Relaxed structures: LaAlF6

In LaAlF6, a fraction x of the La atoms was replaced by Gd. Every composition used one cell of 24 atoms with 3 of these sites, and the atoms and the lattice relaxed.

LaAlF6 (Fm-3m), relaxed in PBEsol:
{"group": "Fm-3m", "cell": {"a": 8.258}, "sites": [["Al", "4b", 0, 0, 0.5], ["F", "24e", 0, 0, 0.2802], ["La", "4a", 0, 0, 0]]}

La2GdAl3F18 (Immm), spin-polarized, relaxed in r2SCAN:
{"group": "Immm", "cell": {"a": 5.792, "b": 8.201, "c": 17.422}, "sites": [["Al", "2d", 0, 0.5, 0], ["Al", "4j", 0, 0.5, 0.3386], ["F", "4g", 0, 0.275, 0], ["F", "8l", 0, 0.2816, 0.3381], ["F", "8m", 0.2185, 0.5, 0.0732], ["F", "8m", 0.2201, 0.5, 0.2647], ["F", "8m", 0.2232, 0.5, 0.4115], ["Gd", "2a", 0, 0, 0], ["La", "4i", 0, 0, 0.3317]]}

LaGd2Al3F18 (Immm), spin-polarized, relaxed in r2SCAN:
{"group": "Immm", "cell": {"a": 5.737, "b": 8.125, "c": 17.254}, "sites": [["Al", "2d", 0, 0.5, 0], ["Al", "4j", 0, 0.5, 0.3284], ["F", "4g", 0, 0.2819, 0], ["F", "8l", 0, 0.2752, 0.3293], ["F", "8m", 0.2205, 0.5, 0.4025], ["F", "8m", 0.2225, 0.5, 0.2547], ["F", "8m", 0.2249, 0.5, 0.0743], ["Gd", "4i", 0, 0, 0.3347], ["La", "2a", 0, 0, 0]]}

GdAlF6 (Fm-3m), spin-polarized, relaxed in PBEsol:
{"group": "Fm-3m", "cell": {"a": 8.037}, "sites": [["Al", "4b", 0, 0, 0.5], ["F", "24e", 0, 0, 0.2745], ["Gd", "4a", 0, 0, 0]]}

GdAlF6 (Fm-3m), spin-polarized, relaxed in r2SCAN:
{"group": "Fm-3m", "cell": {"a": 8.046}, "sites": [["Al", "4b", 0, 0, 0.5], ["F", "24e", 0, 0, 0.2756], ["Gd", "4a", 0, 0, 0]]}
